Computed properties of Hg3SSe2 (P-3m1)

This crystal was modelled from Cd3SSe2 (P-3m1; itself made from CdSe by substitution) by replacing Cd by Hg.

Structure relaxed by r2SCAN in the program VASP. Relaxed separately: PBEsol (VASP) and the machine-learned potential PET-MAD-S 1.6.

Computing times, on virtual CPUs of a shared Intel Xeon server
Method | k-points | One run
r2SCAN (VASP) | 11×11×4 | not given
r2SCAN (GPAW) | 11×11×4 | 1.9 min on 8 CPUs
PBEsol (VASP) | 11×11×4 | not given
r2SCAN+D4 (VASP) | 11×11×4 | not given
HSE06 (VASP) | 6×6×2 | not given
PET-MAD-S 1.6 | n/a | under 1 s on 1 CPU
One run is the wall time to compute the 6-atom cell from scratch, at fixed geometry with those k-points, plus any analysis of its bands, orbitals and charges, which differs between methods.

A machine-learned potential finds that this structure, once disturbed, distorts and gains at least 148 meV per atom. The formation energy's elemental references include the S8 molecule. The density of states is a broadened average over interpolated bands, and can be 20% or more from the value at the Fermi level itself.

{"space_group": "P-3m1 (No. 164)", "abc_angstrom": [4.011, 4.011, 9.86], "angles": [90, 90, 120], "sites": [["S", "1a", 0, 0, 0], ["Se", "2d", 0.6667, 0.3333, 0.3293], ["Hg", "2d", 0.3333, 0.6667, 0.1583], ["Hg", "1b", 0, 0, 0.5]]}

At 0 K, PET-MAD-S 1.6 finds it unstable, with imaginary vibration at the zone centre (down to 106i cm⁻¹).

Formation energy (eV/atom): r2SCAN gives −0.078, PBEsol gives −0.082, PET-MAD-S 1.6 gives −0.097
Volume per atom (Å³): r2SCAN gives 22.89, PBEsol gives 22.09, PET-MAD-S 1.6 gives 22.99
Density of states at E_F (states/eV per atom): r2SCAN gives 0.44, PBEsol gives 0.46

It has no band gap in r2SCAN, and the states at the Fermi level are mainly Se p and Hg d. In GPAW, r2SCAN gives a formation energy of −0.136 eV/atom. With 14×14×5 k-points in place of 11×11×4, r2SCAN gives a density of states at E_F of 0.48 states/eV per atom.